Relaxed structures: Zr3TiTe8

In a sheet of Zr3TiTe8, one Te atom in 24 (next to 1 Ti and 2 Zr) was replaced by Cl, As or Bi. All runs used one cell of 36 atoms, in which the atoms and the in-plane lattice relaxed.

A sheet of Zr3TiTe8, relaxed in r2SCAN:
36
Lattice="11.9151 -6.8792 0 0 13.7584 0 0 0 16.6644" pbc="T T F"
Te 7.943 -4.586 6.547
Te 3.972 2.293 6.547
Te 0 9.172 6.547
Te 2.049 -1.183 6.602
Te 5.894 -1.183 6.602
Te 9.992 -1.183 6.602
Te 0 2.366 6.602
Te 7.943 2.366 6.602
Te 1.923 5.696 6.602
Te 6.021 5.696 6.602
Te 9.866 5.696 6.602
Te 3.972 9.245 6.602
Zr 9.929 -5.733 8.332
Ti 3.972 -2.293 8.332
Zr 7.943 -2.293 8.332
Zr 1.986 1.147 8.332
Zr 5.958 1.147 8.332
Zr 9.929 1.147 8.332
Ti 0 4.586 8.332
Zr 3.972 4.586 8.332
Ti 7.943 4.586 8.332
Zr 1.986 8.026 8.332
Zr 5.958 8.026 8.332
Zr 0 11.465 8.332
Te 5.894 -3.403 10.063
Te 9.992 -3.403 10.063
Te 3.972 -0.073 10.063
Te 0 0 10.117
Te 7.943 0 10.117
Te 1.923 3.476 10.063
Te 6.021 3.476 10.063
Te 9.866 3.476 10.063
Te 0 6.806 10.063
Te 7.943 6.806 10.063
Te 3.972 6.879 10.117
Te 2.049 10.355 10.063

A sheet of Zr3TiTe8, relaxed in PBEsol:
36
Lattice="11.4981 -6.6384 0 0 13.2769 0 0 0 16.6644" pbc="T T F"
Te 7.665 -4.426 6.498
Te 3.833 2.213 6.498
Te 0 8.851 6.498
Te 1.979 -1.143 6.553
Te 5.686 -1.143 6.553
Te 9.645 -1.143 6.553
Te 0 2.286 6.553
Te 7.665 2.286 6.553
Te 1.853 5.496 6.553
Te 5.812 5.496 6.553
Te 9.519 5.496 6.553
Te 3.833 8.924 6.553
Zr 9.582 -5.532 8.332
Ti 3.833 -2.213 8.332
Zr 7.665 -2.213 8.332
Zr 1.916 1.106 8.332
Zr 5.749 1.106 8.332
Zr 9.582 1.106 8.332
Ti 0 4.426 8.332
Zr 3.833 4.426 8.332
Ti 7.665 4.426 8.332
Zr 1.916 7.745 8.332
Zr 5.749 7.745 8.332
Zr 0 11.064 8.332
Te 5.686 -3.283 10.111
Te 9.645 -3.283 10.111
Te 3.833 -0.073 10.111
Te 1.853 3.356 10.111
Te 5.812 3.356 10.111
Te 9.519 3.356 10.111
Te 0 6.566 10.111
Te 7.665 6.566 10.111
Te 1.979 9.994 10.111
Te 0 0 10.166
Te 7.665 0 10.166
Te 3.833 6.638 10.166

Cl substituting for Te (next to 1 Ti and 2 Zr) in a sheet of Zr3TiTe8, 1 in 24, relaxed in r2SCAN:
36
Lattice="11.8763 -6.8568 0 -0.0029 13.7086 0 0 0 16.6644" pbc="T T F"
Te 3.968 2.278 6.528
Te 5.88 -1.183 6.622
Te 9.901 -1.148 6.575
Te 11.856 2.297 6.574
Te 0.002 2.351 6.574
Te 7.922 2.353 6.622
Te 1.922 5.676 6.574
Te 6.015 5.679 6.605
Te 9.836 5.674 6.627
Te 7.892 9.146 6.574
Te 3.958 9.207 6.627
Te 2.043 12.514 6.605
Ti 11.733 -2.205 8.205
Zr 9.939 -5.694 8.331
Zr 2.006 1.084 8.297
Zr 5.94 1.14 8.35
Zr 4.021 4.575 8.297
Zr 1.981 7.95 8.331
Zr 7.868 -2.289 8.384
Zr 9.873 1.184 8.384
Ti 7.94 4.598 8.373
Zr 5.959 8.004 8.38
Zr 0.002 11.399 8.38
Ti 3.942 11.387 8.373
Cl 1.967 3.433 9.597
Te 10.015 -3.355 10.053
Te 3.929 -0.056 10.086
Te 11.869 -0.142 10.053
Te 0.035 0.041 10.133
Te 5.97 3.478 10.086
Te 9.845 3.468 10.133
Te 3.939 6.803 10.133
Te 7.943 6.792 10.1
Te 2.044 10.287 10.1
Te 5.873 10.302 10.133
Te 7.891 0.013 10.163

Cl substituting for Te (next to 1 Ti and 2 Zr) in a sheet of Zr3TiTe8, 1 in 24, relaxed in PBEsol:
36
Lattice="11.4835 -6.63 0 0.0039 13.2667 0 0 0 16.6644" pbc="T T F"
Te 7.641 -4.406 6.527
Te 3.829 2.212 6.488
Te 11.467 2.22 6.527
Te 0 2.276 6.535
Te 1.859 5.496 6.535
Te 5.679 -1.14 6.578
Te 9.595 -1.117 6.554
Te 7.657 2.286 6.578
Te 5.831 5.5 6.567
Te 9.519 5.497 6.582
Te 3.833 8.909 6.582
Te 1.986 12.102 6.567
Zr 9.612 -5.515 8.337
Ti 11.384 -2.15 8.253
Zr 1.934 1.062 8.301
Zr 5.747 1.105 8.347
Zr 3.878 4.428 8.301
Zr 1.929 7.698 8.337
Zr 7.619 -2.208 8.376
Zr 9.552 1.141 8.376
Ti 7.672 4.456 8.368
Zr 5.775 7.758 8.375
Zr 0.003 11.021 8.375
Ti 3.812 11.029 8.368
Cl 1.863 3.348 9.614
Te 9.677 -3.244 10.104
Te 3.796 -0.062 10.122
Te 11.478 -0.123 10.104
Te 5.782 3.377 10.122
Te 7.689 6.572 10.141
Te 1.987 9.956 10.141
Te 0.031 0.028 10.174
Te 7.624 0.021 10.202
Te 9.522 3.357 10.164
Te 3.822 6.593 10.174
Te 5.688 9.976 10.164

As substituting for Te (next to 1 Ti and 2 Zr) in a sheet of Zr3TiTe8, 1 in 24, relaxed in r2SCAN:
36
Lattice="11.8808 -6.8594 0 -0.0031 13.7134 0 0 0 16.6644" pbc="T T F"
Te 3.979 2.273 6.53
Te 11.859 -4.522 6.567
Te 5.878 -1.186 6.607
Te 9.975 -1.189 6.586
Te 2.043 -1.142 6.619
Te 7.925 2.359 6.607
Te 1.923 5.706 6.567
Te 5.968 5.657 6.619
Te 9.828 5.671 6.611
Te 7.909 9.126 6.553
Te 0.006 9.157 6.553
Te 3.958 9.222 6.611
Zr 9.894 -5.707 8.343
Ti 3.966 -2.27 8.341
Zr 7.956 -2.287 8.327
Zr 5.928 1.148 8.337
Zr 9.917 1.11 8.327
Ti 7.907 4.556 8.341
Zr 1.967 8 8.343
Zr 5.917 7.972 8.346
Zr 0.01 11.459 8.346
Zr 1.968 1.246 8.381
Ti 0.123 4.499 8.372
Zr 3.863 4.528 8.381
As 1.885 3.482 9.775
Te 5.881 -3.389 10.058
Te 9.98 -3.402 10.075
Te 3.96 -0.059 10.075
Te 0.003 0.02 10.14
Te 7.934 -0.01 10.12
Te 5.989 3.456 10.075
Te 9.833 3.457 10.058
Te 0.014 6.773 10.075
Te 3.943 6.843 10.14
Te 7.911 6.777 10.077
Te 2.042 10.33 10.077

As substituting for Te (next to 1 Ti and 2 Zr) in a sheet of Zr3TiTe8, 1 in 24, relaxed in PBEsol:
36
Lattice="11.4918 -6.6348 0 -0.0043 13.2621 0 0 0 16.6644" pbc="T T F"
Te 11.469 -4.37 6.526
Te 9.655 -1.154 6.547
Te 3.846 2.199 6.486
Te 1.854 5.517 6.526
Te 7.643 8.823 6.508
Te 0.004 8.861 6.508
Te 5.687 -1.151 6.564
Te 1.98 -1.099 6.58
Te 7.668 2.28 6.564
Te 5.769 5.465 6.58
Te 9.501 5.477 6.566
Te 3.831 8.925 6.566
Ti 3.85 -2.199 8.346
Zr 7.697 -2.218 8.333
Zr 5.735 1.109 8.337
Zr 9.597 1.073 8.333
Ti 7.657 4.396 8.346
Zr 1.903 7.744 8.338
Zr 5.72 7.703 8.349
Zr 9.56 7.737 8.338
Zr 0.013 11.086 8.349
Zr 1.903 1.194 8.374
Ti 0.098 4.363 8.354
Zr 3.746 4.385 8.374
As 1.81 3.375 9.829
Te 5.687 -3.278 10.101
Te 9.657 -3.29 10.117
Te 3.829 -0.059 10.117
Te 5.793 3.343 10.117
Te 9.51 3.344 10.101
Te 0.014 6.547 10.117
Te 7.651 6.551 10.119
Te 1.976 9.99 10.119
Te 0.001 0.023 10.184
Te 7.672 -0.01 10.164
Te 3.809 6.617 10.184

Bi substituting for Te (next to 1 Ti and 2 Zr) in a sheet of Zr3TiTe8, 1 in 24, relaxed in r2SCAN:
36
Lattice="11.8975 -6.869 0 -0.0038 13.7314 0 0 0 16.6644" pbc="T T F"
Te 3.985 2.276 6.507
Te 11.88 -4.516 6.569
Te 5.89 -1.19 6.607
Te 9.966 -1.177 6.589
Te 7.939 2.359 6.607
Te 1.916 5.703 6.569
Te 6.009 5.687 6.595
Te 9.845 5.676 6.607
Te 7.918 9.145 6.553
Te -0.002 9.166 6.553
Te 3.966 9.232 6.607
Te 2.039 12.548 6.595
Ti 3.974 -2.274 8.334
Zr 7.956 -2.296 8.337
Zr 5.946 1.144 8.33
Zr 9.93 1.123 8.337
Zr 1.984 1.165 8.287
Ti 0.039 4.554 8.302
Zr 3.946 4.564 8.287
Ti 7.919 4.56 8.334
Zr 1.978 8.018 8.334
Zr 5.931 7.999 8.346
Zr 9.902 8.005 8.334
Zr -0.002 11.46 8.346
Te 5.882 -3.394 10.068
Te 10.002 -3.413 10.068
Te 0.015 0.037 10.117
Te 3.957 -0.045 10.062
Te 7.936 -0.006 10.118
Te 5.981 3.46 10.062
Te 9.844 3.468 10.068
Te 0.022 6.778 10.068
Te 3.939 6.834 10.117
Te 7.921 6.786 10.067
Te 2.043 10.343 10.067
Bi 1.897 3.481 10.209

Bi substituting for Te (next to 1 Ti and 2 Zr) in a sheet of Zr3TiTe8, 1 in 24, relaxed in PBEsol:
36
Lattice="11.4116 -6.5885 0 -0.001 13.1753 0 0 0 16.6644" pbc="T T F"
Te 3.836 2.177 6.429
Te 11.391 -4.339 6.479
Te 9.522 -1.106 6.516
Te 11.397 2.213 6.505
Te 1.844 5.481 6.479
Te 5.795 5.474 6.525
Te 7.584 8.786 6.505
Te 1.959 12.007 6.525
Te 5.654 -1.15 6.565
Te 7.626 2.266 6.565
Te 9.444 5.433 6.557
Te 3.819 8.868 6.557
Ti 11.382 -2.18 8.184
Zr 1.911 1.07 8.227
Zr 3.832 4.397 8.227
Zr 5.703 1.099 8.342
Zr 1.903 7.695 8.32
Zr 9.501 7.679 8.32
Zr 7.603 -2.198 8.369
Zr 9.508 1.102 8.369
Ti 7.621 4.387 8.358
Zr 11.408 4.386 8.371
Zr 5.708 7.69 8.371
Ti 3.813 10.969 8.358
Te 9.663 -3.26 10.108
Te 3.764 -0.018 10.125
Te 5.701 3.336 10.125
Te 0.046 6.438 10.108
Te 7.619 6.518 10.144
Te 1.967 9.905 10.144
Te 7.606 0 10.204
Te 0.048 0.075 10.171
Te 9.445 3.334 10.177
Te 3.763 6.509 10.171
Te 5.638 9.916 10.177
Bi 1.78 3.364 10.283
